Relaxed structures: CoNiGeSi

Biaxial strain was applied to CoNiGeSi in the (001) plane. Positive strain is tensile. Indices refer to the conventional cell of the ordered crystal (P21/m). The atoms and the rest of the lattice relaxed, so that the only stress is the imposed one.

CoNiGeSi (P21/m), -1.5% biaxial strain in the (001) plane, relaxed in PBEsol:
{"group": "P2_1/m", "cell": {"a": 5.113, "b": 3.189, "c": 5.944, "beta": 90.55}, "sites": [["Co", "2e", 0.0075, 0.25, 0.8118], ["Ge", "2e", 0.1862, 0.25, 0.4251], ["Ni", "2e", 0.4976, 0.75, 0.2905], ["Si", "2e", 0.3025, 0.75, 0.9279]]}

CoNiGeSi (P21/m), -3% biaxial strain in the (001) plane, relaxed in PBEsol:
{"group": "P2_1/m", "cell": {"a": 5.035, "b": 3.141, "c": 6.045, "beta": 90.74}, "sites": [["Co", "2e", 0.0062, 0.25, 0.8103], ["Ge", "2e", 0.1885, 0.25, 0.428], ["Ni", "2e", 0.4983, 0.75, 0.2874], ["Si", "2e", 0.3021, 0.75, 0.9307]]}

CoNiGeSi (P21/m), -4.5% biaxial strain in the (001) plane, relaxed in PBEsol:
{"group": "P2_1/m", "cell": {"a": 4.957, "b": 3.092, "c": 6.161, "beta": 90.93}, "sites": [["Co", "2e", 0.0046, 0.25, 0.8081], ["Ge", "2e", 0.1919, 0.25, 0.4312], ["Ni", "2e", 0.4993, 0.75, 0.2833], ["Si", "2e", 0.301, 0.75, 0.9337]]}

CoNiGeSi (P21/m), -4.5% biaxial strain in the (001) plane, other dimensions held, relaxed in PBEsol:
{"group": "P2_1/m", "cell": {"a": 4.957, "b": 3.092, "c": 5.85, "beta": 90.35}, "sites": [["Co", "2e", 0.0087, 0.25, 0.8125], ["Ge", "2e", 0.1847, 0.25, 0.4263], ["Ni", "2e", 0.4963, 0.75, 0.2934], ["Si", "2e", 0.3064, 0.75, 0.9294]]}
